Monoclinic Hf3Ta9In10 from first principles

This crystal was modelled from Ta6In5 (P63/mmc; itself made from Ta6Ga5 by substitution) by replacing 25% of the Ta by Hf in an ordered pattern.

Structure relaxed by PBE in a DFT program. Also run on that structure: r2SCAN. Relaxed separately: the machine-learned potential SevenNet-0.

Computing times, on virtual CPUs of a shared Intel Xeon (Granite Rapids) server
Method | k-points | One run
PBE | 4×4×6 | 2.3 min on 4 CPUs
r2SCAN | 4×4×6 | 5.4 min on 2 CPUs
SevenNet-0 | n/a | under 1 s on 1 CPU
One run is the wall time to compute the 22-atom cell from scratch, at fixed geometry with those k-points, plus any analysis of its bands, orbitals and charges, which differs between methods.

The density of states is a broadened average over interpolated bands, and can be 20% or more from the value at the Fermi level itself.

The crystal is monoclinic (C2/m). Its primitive cell in POSCAR format:
Hf3Ta9In10
1.0
9.5173 0.049 -0.0153
-4.7162 8.2668 0.0153
-0.0092 0.0053 5.7687
In Ta Hf
10 9 3
Direct
0 0 0
0 0 0.5
0.6654 0.3346 0.7424
0.3346 0.6654 0.2576
0.1998 0.3981 0.7515
0.6019 0.8002 0.7515
0.2092 0.7908 0.7521
0.8002 0.6019 0.2485
0.3981 0.1998 0.2485
0.7908 0.2092 0.2479
0.5 0 0
0 0.5 0
0.5 0 0.5
0 0.5 0.5
0.5 0.5 0.5
0.8515 0.6829 0.7436
0.3171 0.1485 0.7436
0.1485 0.3171 0.2564
0.6829 0.8515 0.2564
0.5 0.5 0
0.8418 0.1582 0.7477
0.1582 0.8418 0.2523

Formation energy (eV/atom): PBE gives 0.117, SevenNet-0 gives 0.111
Volume per atom (Å³): PBE gives 20.69, SevenNet-0 gives 21.05
Bulk modulus (GPa): SevenNet-0 gives 123
Density of states within 0.4 eV of E_F (states/eV per atom): PBE gives 0.64, r2SCAN gives 0.58

It has no band gap in PBE, and the states at the Fermi level are mainly Ta d and Hf d.

At 0 K, SevenNet-0 finds no imaginary vibration in a supercell of 44 atoms. In PBE it is unstable against its elements.